Relaxed structures: VTaO4

One point defect at a time was put into VTaO4: O vacancy (site 2 of 4); Ta-on-V antisite; Ta vacancy. The perfect cell has 36 atoms. Its lattice was held, and the atoms relaxed.

VTaO4 (C2/m), spin-polarized, relaxed in r2SCAN:
{"group": "C2/m", "cell": {"a": 12.62, "b": 3.831, "c": 6.638, "beta": 107.8}, "sites": [["O", "4i", 0.054, 0, 0.8665], ["O", "4i", 0.1345, 0.5, 0.2032], ["O", "4i", 0.1404, 0, 0.5118], ["O", "4i", 0.2447, 0.5, 0.856], ["Ta", "4i", 0.1031, 0, 0.2231], ["V", "4i", 0.1998, 0, 0.8089]]}

A neutral O vacancy (site 2 of 4) in VTaO4 (C2/m), 36-atom cell, spin-polarized, relaxed in r2SCAN:
35
Lattice="-2.0243 -3.8308 6.3213 4.2859 1.9154 6.3164 -6.3102 5.7462 0.0049" pbc="T T T"
Ta -5.44 5.746 0.927
O -5.109 3.958 1.536
O -2.73 0.029 3.1
O -2.685 3.886 3.138
Ta -2.842 -0.017 4.904
Ta -2.839 3.822 4.941
V -5.318 1.88 5.061
O -3.227 1.915 5.081
O -3.329 5.736 5.117
V 0.914 3.846 5.175
O 1.276 1.885 5.255
O -4.965 3.788 5.295
V 0.945 -0.058 5.437
O -4.898 0.004 5.39
O -1.053 -0.098 5.52
O -1.053 3.938 5.526
O -5.373 1.849 7.145
O -2.968 -0.014 7.2
O 3.313 1.935 7.174
O -2.986 3.871 7.164
O 0.863 3.951 7.25
O 0.891 0.008 7.373
V -4.97 3.793 7.434
O -0.795 1.941 7.536
V 1.326 1.994 7.488
V -4.861 0.028 7.582
O -0.805 -2.007 7.736
Ta -1.188 3.867 7.72
Ta -1.175 0.026 7.784
O -4.876 3.732 9.354
O -1.247 3.742 9.532
O -1.272 0.075 9.581
Ta 1.248 -1.933 11.115
O 1.012 -0.031 11.379
O -3.121 3.781 11.669

A neutral O vacancy (site 2 of 4) in VTaO4 (C2/m), 36-atom cell, spin-polarized, relaxed in PBEsol (doubtful: it relaxed to a cell whose proportions differ from the given one's by over 8%):
35
Lattice="-2.0043 -3.8448 6.2432 4.2479 1.9223 6.2397 -6.2523 5.7673 0.0033" pbc="T T T"
O -5.011 3.937 1.413
O -2.714 0.035 3.047
O -2.711 3.86 3.055
Ta -2.826 -0.003 4.867
Ta -2.834 3.836 4.874
V -5.288 1.897 5.05
O -3.226 1.924 5.031
O -3.31 5.76 5.009
V 0.899 3.888 5.099
O -4.904 0 5.298
O 1.247 1.919 5.259
O -4.934 3.828 5.258
O -1.014 -0.073 5.436
V 0.946 -0.035 5.36
O -1.025 3.947 5.436
O -2.969 -0.018 7.095
Ta -7.342 1.919 7.133
O -5.256 1.893 7.138
O 3.285 1.917 7.106
O -2.969 3.881 7.086
O 0.898 3.88 7.187
O 0.907 0.01 7.297
V 1.346 1.953 7.419
V -4.908 3.837 7.353
V -4.872 -0.009 7.453
O -0.758 1.924 7.483
O -0.774 -1.999 7.592
Ta -1.15 3.856 7.632
Ta -1.172 0.005 7.673
O -4.856 3.79 9.224
O -1.206 3.817 9.447
O -1.277 0.019 9.483
Ta 1.222 -1.92 11.005
O 0.987 -0.004 11.252
O -3.081 3.809 11.467

A neutral Ta-on-V antisite in VTaO4 (C2/m), 36-atom cell, spin-polarized, relaxed in r2SCAN:
36
Lattice="-2.0243 -3.8308 6.3213 4.2859 1.9154 6.3164 -6.3102 5.7462 0.0049" pbc="T T T"
O -5.028 3.853 1.344
Ta -5.453 5.74 1.299
O -2.843 -0.013 3.108
O -2.706 3.874 3.142
O 0.652 0.011 3.208
Ta -2.983 -0.003 4.903
Ta -2.807 3.822 4.951
Ta 0.815 -0.014 5.065
V -5.378 1.913 5.122
O -3.256 1.935 5.088
O -3.376 5.748 5.071
V 0.932 3.828 5.196
O 1.322 1.852 5.322
O -4.986 3.876 5.334
O -4.954 0.01 5.384
O -1.067 -0.029 5.411
O -7.364 1.893 5.482
O -1.035 3.87 5.493
O 3.339 1.889 7.134
O -2.95 -0.005 7.173
O 0.878 -0.027 7.194
O -5.405 1.89 7.212
O -2.971 3.862 7.155
O 0.909 3.895 7.284
O -0.758 1.912 7.534
V 1.346 1.952 7.489
V -4.927 3.795 7.525
O -0.75 -1.93 7.614
V -4.898 0.014 7.583
Ta -1.161 3.832 7.744
Ta -1.172 0.007 7.798
O -4.769 3.813 9.424
O -1.267 3.788 9.546
O -1.263 0.034 9.585
Ta 1.44 -1.907 11.219
O 1.02 -0.028 11.431

A neutral Ta-on-V antisite in VTaO4 (C2/m), 36-atom cell, spin-polarized, relaxed in PBEsol (doubtful: it relaxed to a cell whose proportions differ from the given one's by over 8%):
36
Lattice="-2.0043 -3.8448 6.2432 4.2479 1.9223 6.2397 -6.2523 5.7673 0.0033" pbc="T T T"
O -4.974 3.858 1.265
Ta -5.384 5.763 1.271
O -2.809 -0.004 3.05
O -2.718 3.867 3.056
O 0.65 0.012 3.167
Ta -2.967 0.004 4.859
Ta -2.788 3.833 4.877
Ta 0.833 -0.007 5.023
O -3.231 1.945 5.044
O -3.329 5.769 5.015
V -5.31 1.92 5.081
V 0.94 3.856 5.129
O -4.961 0.007 5.298
O 1.293 1.887 5.266
O -4.957 3.877 5.259
O -1.054 -0.011 5.363
O -7.268 1.921 5.384
O -0.996 3.86 5.408
O -2.955 -0.007 7.086
O 3.287 1.894 7.061
O -2.96 3.876 7.071
O 0.898 -0.008 7.154
O -5.324 1.908 7.169
O 0.92 3.862 7.222
V -4.883 -0.008 7.442
V 1.341 1.948 7.416
V -4.889 3.817 7.416
O -0.734 -1.929 7.482
O -0.743 1.912 7.47
Ta -1.142 3.841 7.645
Ta -1.161 0.001 7.693
O -4.748 3.831 9.277
O -1.244 -0.001 9.496
O -1.223 3.833 9.46
Ta 1.419 -1.904 11.084
O 1.016 -0.017 11.293

A neutral Ta vacancy in VTaO4 (C2/m), 36-atom cell, spin-polarized, relaxed in r2SCAN:
35
Lattice="-2.0243 -3.8308 6.3213 4.2859 1.9154 6.3164 -6.3102 5.7462 0.0049" pbc="T T T"
O -4.781 3.756 1.252
O -2.772 -0.002 3.089
O -2.74 3.94 3.09
O 0.633 0.001 3.413
Ta -2.895 -0.012 4.918
Ta -2.899 3.867 4.917
V 0.846 0.02 4.959
O -3.326 1.932 5.015
O -3.388 5.8 5.048
V 0.851 3.79 5.104
V -5.39 1.956 5.163
O -4.965 -0.042 5.419
O 1.157 1.895 5.42
O -4.961 3.906 5.407
O -1.071 -0.008 5.486
O -1.088 3.861 5.479
O -3.037 -0.092 7.135
O 3.104 1.914 7.067
O -5.081 1.956 7.094
O 0.944 3.749 7.244
O -2.975 3.885 7.187
O 0.94 0.015 7.379
V -5.083 0.112 7.524
V 1.464 1.878 7.5
O -0.58 -1.852 7.578
O -0.732 1.892 7.583
Ta -1.191 -0.069 7.735
V -5.045 3.81 7.703
Ta -1.149 3.801 7.739
O -4.814 3.749 9.39
O -1.351 -0.004 9.572
O -1.195 3.849 9.584
O 0.948 -0.052 11.288
Ta 1.502 -1.91 11.41
O -3.02 3.832 11.577

A neutral Ta vacancy in VTaO4 (C2/m), 36-atom cell, spin-polarized, relaxed in PBEsol (doubtful: it relaxed to a cell whose proportions differ from the given one's by over 8%):
35
Lattice="-2.0043 -3.8448 6.2432 4.2479 1.9223 6.2397 -6.2523 5.7673 0.0033" pbc="T T T"
O -4.776 3.758 1.226
O -2.746 0.007 3.029
O -2.725 3.905 3.025
O 0.642 -0.05 3.327
Ta -2.871 -0.001 4.882
V 0.851 0.008 4.877
Ta -2.872 3.853 4.895
O -3.287 1.929 4.972
O -3.357 5.777 4.975
V -5.397 1.92 5.118
V 0.885 3.805 5.058
O 1.187 1.884 5.291
O -4.934 -0.001 5.366
O -1.036 -0.005 5.414
O -1.045 3.848 5.387
O -4.947 3.864 5.363
O 3.064 1.909 6.982
O -2.985 -0.04 7.056
O 0.962 3.764 7.14
O -2.968 3.908 7.074
O -5.023 1.953 7.167
O 0.957 0.057 7.3
V 1.453 1.887 7.418
O -0.577 -1.828 7.473
V -5.012 0.155 7.462
O -0.71 1.925 7.482
V -5.024 3.783 7.499
Ta -1.144 -0.017 7.635
Ta -1.129 3.857 7.647
O -4.779 3.793 9.265
O -1.31 0.013 9.496
O -1.2 3.854 9.492
Ta 1.447 -1.935 11.17
O 0.899 -0.022 11.198
O -3.001 3.842 11.436
